Computed properties of Zr4Ag3In (P4/mmm)

This crystal was derived from Zr4Au3In (P4/mmm) by replacing Au by Ag.

Method
The geometry is from PBEsol (420 eV cutoff) under symmetry constraints. Values from the hybrid HSE06 and the machine-learned potential SevenNet-0 follow a separate relaxation.

Computing times, on virtual CPUs of a shared AMD EPYC server
Method | k-points | One run
PBEsol | 9×9×5 | 41 s on 1 CPU
r2SCAN | 9×9×5 | 60 s on 1 CPU
HSE06 | 7×7×4 | 48 s on 6 CPUs
SevenNet-0 | n/a | under 1 s on 1 CPU
One run is the wall time to compute the 8-atom cell from scratch, at fixed geometry with those k-points, plus any analysis of its bands, orbitals and charges, which differs between methods.

PBEsol: This metal's shear constants change too much with the k-mesh or smearing to give. The resistivity is only the part that phonons cause in a perfect, ordered crystal, by the Boltzmann equation with harmonic phonons and no thermal expansion. In tests, half of 74 compounds measured 1.1 to 2 times r2SCAN's value, or 1.2 to 2.1 times PBEsol's, in part from their defects. A quarter measured more, carbides often several times as much, and a few about a third less than was computed. The mean over directions is the inverse of the mean conductivity, and is near a polycrystal's value. HSE06 tends to make a metal's bands too wide and its moments too large, so a GGA is often nearer to measurement.

Structure
The crystal is tetragonal (P4/mmm). Its primitive cell in POSCAR format:
Zr4Ag3In
1.0
4.2561 0 0
0 4.2561 0
0 0 8.622
Zr In Ag
4 1 3
Direct
0 0.5 0.2448
0 0.5 0.7552
0.5 0 0.2448
0.5 0 0.7552
0.5 0.5 0.5
0 0 0
0 0 0.5
0.5 0.5 0

Properties
Property | PBEsol | HSE06 | SevenNet-0
Formation energy (eV/atom) | −0.155 | −0.065 | −0.122
Volume per atom (Å³) | 19.52 | 20.31 | 20.69
Resistivity from phonons at 300 K (mean over directions), in μΩ cm | 25.4 | n/a | n/a
Bulk modulus (GPa) | 112 | n/a | 106

It has no band gap in PBEsol, and the states at the Fermi level are mainly Zr d. It has none in HSE06 either.

Stability
At 0 K, PBEsol finds no imaginary vibration in a supercell of 144 atoms, though r2SCAN in a DFT program finds an imaginary vibration in a supercell of 144 atoms, which may only come from too few k-points.